Relaxed structures: VBC

One point defect at a time was put into VBC: C vacancy; B interstitial. The perfect cell has 36 atoms. Its lattice was held, and the atoms relaxed.

A neutral C vacancy in VBC (P-6m2), 36-atom cell, relaxed in LDA (VASP):
{"group": "R32", "cell": {"a": 9.545, "c": 10.014}, "sites": [["B", "9d", 0, 0.167, 0], ["B", "9d", 0, 0.6626, 0], ["B", "18f", 0.0002, 0.1653, 0.3294], ["C", "6c", 0, 0, 0.3211], ["C", "9d", 0, 0.4974, 0], ["C", "18f", 0.0016, 0.5007, 0.3342], ["V", "9e", 0, 0.3363, 0.5], ["V", "9e", 0, 0.8305, 0.5], ["V", "18f", 0.0016, 0.8388, 0.8503]]}

A neutral B interstitial in VBC (P-6m2), 36-atom cell, relaxed in LDA (VASP):
{"group": "R3", "cell": {"a": 9.545, "c": 10.014}, "sites": [["B", "3a", 0, 0, 0.4208], ["B", "9b", 0.0003, 0.168, 0.1584], ["B", "9b", 0.0099, 0.668, 0.1633], ["B", "9b", 0.1605, 0.0004, 0.4968], ["B", "9b", 0.1632, 0.4963, 0.5012], ["C", "3a", 0, 0, 0.1501], ["C", "3a", 0, 0, 0.5695], ["C", "3a", 0, 0, 0.843], ["C", "9b", 0.0059, 0.5014, 0.165], ["C", "9b", 0.1645, 0.8301, 0.83], ["C", "9b", 0.166, 0.3376, 0.1597], ["V", "9b", 0.0027, 0.824, 0.3128], ["V", "9b", 0.0071, 0.3369, 0.6599], ["V", "9b", 0.1646, 0.6677, 0.3559], ["V", "9b", 0.166, 0.1642, 0.9931]]}
